Relaxed structures: In2AlGaO6

One point defect at a time was put into In2AlGaO6: Al vacancy; Ga-on-In antisite (site 2 of 2); O interstitial. The perfect cell has 40 atoms. Its lattice was held, and the atoms relaxed.

A neutral Al vacancy in In2AlGaO6 (R3), 40-atom cell, spin-polarized, relaxed in PBEsol (VASP):
{"group": "R3", "cell": {"a": 10.419, "c": 13.59}, "sites": [["Al", "9b", 0.0009, 0.5012, 0.6506], ["Ga", "3a", 0, 0, 0.1432], ["Ga", "9b", 0.0072, 0.5064, 0.144], ["In", "3a", 0, 0, 0.3627], ["In", "3a", 0, 0, 0.8507], ["In", "9b", 0.0031, 0.5003, 0.8688], ["In", "9b", 0.0064, 0.5017, 0.3646], ["O", "9b", 0.0242, 0.3568, 0.5846], ["O", "9b", 0.03, 0.1779, 0.0781], ["O", "9b", 0.0313, 0.68, 0.0741], ["O", "9b", 0.0339, 0.8416, 0.5757], ["O", "9b", 0.1434, 0.6667, 0.5805], ["O", "9b", 0.1506, 0.4689, 0.0789], ["O", "9b", 0.1637, 0.1365, 0.2462], ["O", "9b", 0.1712, 0.0262, 0.7519]]}

A neutral Ga-on-In antisite (site 2 of 2) in In2AlGaO6 (R3), 40-atom cell, relaxed in PBEsol (VASP):
{"group": "R3", "cell": {"a": 10.419, "c": 13.59}, "sites": [["Al", "3a", 0, 0, 0.6494], ["Al", "9b", 0.1686, 0.8307, 0.9829], ["Ga", "3a", 0, 0, 0.146], ["Ga", "3a", 0, 0, 0.3555], ["Ga", "9b", 0.0051, 0.5025, 0.1444], ["In", "3a", 0, 0, 0.868], ["In", "9b", 0, 0.5001, 0.3646], ["In", "9b", 0.1666, 0.8318, 0.2011], ["O", "9b", 0.0267, 0.3573, 0.5798], ["O", "9b", 0.0294, 0.8585, 0.5816], ["O", "9b", 0.032, 0.6789, 0.0783], ["O", "9b", 0.0328, 0.1805, 0.0782], ["O", "9b", 0.1396, 0.6684, 0.5805], ["O", "9b", 0.157, 0.1359, 0.2497], ["O", "9b", 0.1581, 0.0231, 0.7443], ["O", "9b", 0.16, 0.4836, 0.075]]}

A neutral O interstitial in In2AlGaO6 (R3), 40-atom cell, relaxed in PBEsol (VASP):
41
Lattice="5.2093 3.0076 -4.53 0 6.0152 4.53 5.2093 -3.0076 4.53" pbc="T T T"
In 5.239 2.961 -2.712
O 6.137 4.208 -1.078
O 3.68 3.236 -1.024
O 5.659 1.612 -0.842
In 7.764 1.454 -0.497
In 5.19 6.01 -0.481
In 2.574 1.568 -0.438
Al 5.21 3.02 0.287
O 7.12 6.023 0.757
O 2.026 0.089 1.098
O 7.216 0.008 1.165
O 9.369 1.687 1.161
O 4.137 1.759 1.217
O 6.832 2.72 1.206
O 1.58 2.757 1.161
O 4.683 4.595 1.178
O 4.221 7.249 1.169
In 2.612 4.496 1.691
In 5.186 0.017 1.779
In 7.883 4.382 1.872
O 6.694 6.782 1.949
Ga 2.609 1.514 2.526
Ga 7.803 1.453 2.5
Ga 5.127 5.988 2.671
O 3.274 3.166 3.326
O 5.772 -1.408 3.447
O 3.453 5.775 3.428
O 3.656 0.168 3.482
O 6.119 1.174 3.463
O 8.379 3.037 3.525
O 1.099 4.685 3.468
O 6.311 4.663 3.483
O 8.767 5.673 3.474
In 5.22 2.965 4.083
Al 2.682 4.595 4.635
Al 5.171 -0.039 4.745
Al 7.814 4.498 4.79
O 4.244 4.282 5.637
O 4.642 1.511 5.696
O 6.77 3.221 5.71
Ga 5.228 2.997 7.07
